Relaxed structures: NbPd3Zn2

In NbPd3Zn2, one Nb atom in 4 was replaced by Ti, Mo or Ta. All runs used one cell of 24 atoms, in which the atoms and the lattice relaxed.

NbPd3Zn2 (P4/mmm), relaxed in r2SCAN:
{"group": "P4/mmm", "cell": {"a": 2.865, "c": 10.7}, "sites": [["Nb", "1a", 0, 0, 0], ["Pd", "1d", 0.5, 0.5, 0.5], ["Pd", "2h", 0.5, 0.5, 0.1854], ["Zn", "2g", 0, 0, 0.3426]]}

NbPd3Zn2 (P4/mmm), relaxed in HSE06:
{"group": "P4/mmm", "cell": {"a": 2.869, "c": 10.745}, "sites": [["Nb", "1a", 0, 0, 0], ["Pd", "1d", 0.5, 0.5, 0.5], ["Pd", "2h", 0.5, 0.5, 0.183], ["Zn", "2g", 0, 0, 0.3414]]}

NbPd3Zn2 (P4/mmm), relaxed in HISS:
{"group": "P4/mmm", "cell": {"a": 2.868, "c": 10.689}, "sites": [["Nb", "1a", 0, 0, 0], ["Pd", "1d", 0.5, 0.5, 0.5], ["Pd", "2h", 0.5, 0.5, 0.1841], ["Zn", "2g", 0, 0, 0.3416]]}

Ti substituting for Nb in NbPd3Zn2 (P4/mmm), 1 in 4, relaxed in r2SCAN:
{"group": "I4/mmm", "cell": {"a": 5.723, "c": 21.354}, "sites": [["Nb", "2b", 0, 0, 0.5], ["Nb", "4c", 0, 0.5, 0], ["Pd", "8f", 0.25, 0.25, 0.25], ["Pd", "16m", 0.2487, 0.2487, 0.092], ["Ti", "2a", 0, 0, 0], ["Zn", "4e", 0, 0, 0.1714], ["Zn", "4e", 0, 0, 0.3295], ["Zn", "8g", 0, 0.5, 0.1711]]}

Ti substituting for Nb in NbPd3Zn2 (P4/mmm), 1 in 4, relaxed in PBEsol:
{"group": "I4/mmm", "cell": {"a": 5.669, "c": 21.386}, "sites": [["Nb", "2b", 0, 0, 0.5], ["Nb", "4c", 0, 0.5, 0], ["Pd", "8f", 0.25, 0.25, 0.25], ["Pd", "16m", 0.2489, 0.2489, 0.0912], ["Ti", "2a", 0, 0, 0], ["Zn", "4e", 0, 0, 0.1711], ["Zn", "4e", 0, 0, 0.3295], ["Zn", "8g", 0, 0.5, 0.171]]}

Ti substituting for Nb in NbPd3Zn2 (P4/mmm), 1 in 4, relaxed in HSE06:
{"group": "I4/mmm", "cell": {"a": 5.733, "c": 21.432}, "sites": [["Nb", "2b", 0, 0, 0.5], ["Nb", "4c", 0, 0.5, 0], ["Pd", "8f", 0.25, 0.25, 0.25], ["Pd", "16m", 0.2488, 0.2488, 0.0911], ["Ti", "2a", 0, 0, 0], ["Zn", "4e", 0, 0, 0.1709], ["Zn", "4e", 0, 0, 0.3299], ["Zn", "8g", 0, 0.5, 0.1706]]}

Ti substituting for Nb in NbPd3Zn2 (P4/mmm), 1 in 4, relaxed in HISS:
{"group": "I4/mmm", "cell": {"a": 5.733, "c": 21.295}, "sites": [["Nb", "2b", 0, 0, 0.5], ["Nb", "4c", 0, 0.5, 0], ["Pd", "8f", 0.25, 0.25, 0.25], ["Pd", "16m", 0.2488, 0.2488, 0.0917], ["Ti", "2a", 0, 0, 0], ["Zn", "4e", 0, 0, 0.1711], ["Zn", "4e", 0, 0, 0.3298], ["Zn", "8g", 0, 0.5, 0.1708]]}

Mo substituting for Nb in NbPd3Zn2 (P4/mmm), 1 in 4, relaxed in r2SCAN:
{"group": "I4/mmm", "cell": {"a": 5.69, "c": 21.549}, "sites": [["Mo", "2a", 0, 0, 0], ["Nb", "2b", 0, 0, 0.5], ["Nb", "4c", 0, 0.5, 0], ["Pd", "8f", 0.25, 0.25, 0.25], ["Pd", "16m", 0.249, 0.249, 0.0922], ["Zn", "4e", 0, 0, 0.1714], ["Zn", "4e", 0, 0, 0.3294], ["Zn", "8g", 0, 0.5, 0.1711]]}

Mo substituting for Nb in NbPd3Zn2 (P4/mmm), 1 in 4, relaxed in PBEsol:
{"group": "I4/mmm", "cell": {"a": 5.643, "c": 21.541}, "sites": [["Mo", "2a", 0, 0, 0], ["Nb", "2b", 0, 0, 0.5], ["Nb", "4c", 0, 0.5, 0], ["Pd", "8f", 0.25, 0.25, 0.25], ["Pd", "16m", 0.249, 0.249, 0.0913], ["Zn", "4e", 0, 0, 0.1712], ["Zn", "4e", 0, 0, 0.3295], ["Zn", "8g", 0, 0.5, 0.1709]]}

Mo substituting for Nb in NbPd3Zn2 (P4/mmm), 1 in 4, relaxed in HSE06:
{"group": "I4/mmm", "cell": {"a": 5.696, "c": 21.635}, "sites": [["Mo", "2a", 0, 0, 0], ["Nb", "2b", 0, 0, 0.5], ["Nb", "4c", 0, 0.5, 0], ["Pd", "8f", 0.25, 0.25, 0.25], ["Pd", "16m", 0.2492, 0.2492, 0.0912], ["Zn", "4e", 0, 0, 0.1708], ["Zn", "4e", 0, 0, 0.3298], ["Zn", "8g", 0, 0.5, 0.1705]]}

Mo substituting for Nb in NbPd3Zn2 (P4/mmm), 1 in 4, relaxed in HISS:
{"group": "I4/mmm", "cell": {"a": 5.696, "c": 21.498}, "sites": [["Mo", "2a", 0, 0, 0], ["Nb", "2b", 0, 0, 0.5], ["Nb", "4c", 0, 0.5, 0], ["Pd", "8f", 0.25, 0.25, 0.25], ["Pd", "16m", 0.2493, 0.2493, 0.0919], ["Zn", "4e", 0, 0, 0.1708], ["Zn", "4e", 0, 0, 0.3296], ["Zn", "8g", 0, 0.5, 0.1707]]}

Ta substituting for Nb in NbPd3Zn2 (P4/mmm), 1 in 4, relaxed in r2SCAN:
{"group": "I4/mmm", "cell": {"a": 5.729, "c": 21.404}, "sites": [["Nb", "2b", 0, 0, 0.5], ["Nb", "4c", 0, 0.5, 0], ["Pd", "8f", 0.25, 0.25, 0.25], ["Pd", "16m", 0.2494, 0.2494, 0.0924], ["Ta", "2a", 0, 0, 0], ["Zn", "4e", 0, 0, 0.1715], ["Zn", "4e", 0, 0, 0.3289], ["Zn", "8g", 0, 0.5, 0.1712]]}

Ta substituting for Nb in NbPd3Zn2 (P4/mmm), 1 in 4, relaxed in PBEsol:
{"group": "I4/mmm", "cell": {"a": 5.682, "c": 21.389}, "sites": [["Nb", "2b", 0, 0, 0.5], ["Nb", "4c", 0, 0.5, 0], ["Pd", "8f", 0.25, 0.25, 0.25], ["Pd", "16m", 0.2495, 0.2495, 0.0918], ["Ta", "2a", 0, 0, 0], ["Zn", "4e", 0, 0, 0.1713], ["Zn", "4e", 0, 0, 0.329], ["Zn", "8g", 0, 0.5, 0.1711]]}

Ta substituting for Nb in NbPd3Zn2 (P4/mmm), 1 in 4, relaxed in HSE06:
{"group": "I4/mmm", "cell": {"a": 5.738, "c": 21.497}, "sites": [["Nb", "2b", 0, 0, 0.5], ["Nb", "4c", 0, 0.5, 0], ["Pd", "8f", 0.25, 0.25, 0.25], ["Pd", "16m", 0.2495, 0.2495, 0.0913], ["Ta", "2a", 0, 0, 0], ["Zn", "4e", 0, 0, 0.1709], ["Zn", "4e", 0, 0, 0.3294], ["Zn", "8g", 0, 0.5, 0.1707]]}

Ta substituting for Nb in NbPd3Zn2 (P4/mmm), 1 in 4, relaxed in HISS:
{"group": "I4/mmm", "cell": {"a": 5.735, "c": 21.381}, "sites": [["Nb", "2b", 0, 0, 0.5], ["Nb", "4c", 0, 0.5, 0], ["Pd", "8f", 0.25, 0.25, 0.25], ["Pd", "16m", 0.2495, 0.2495, 0.0919], ["Ta", "2a", 0, 0, 0], ["Zn", "4e", 0, 0, 0.1711], ["Zn", "4e", 0, 0, 0.3294], ["Zn", "8g", 0, 0.5, 0.1708]]}
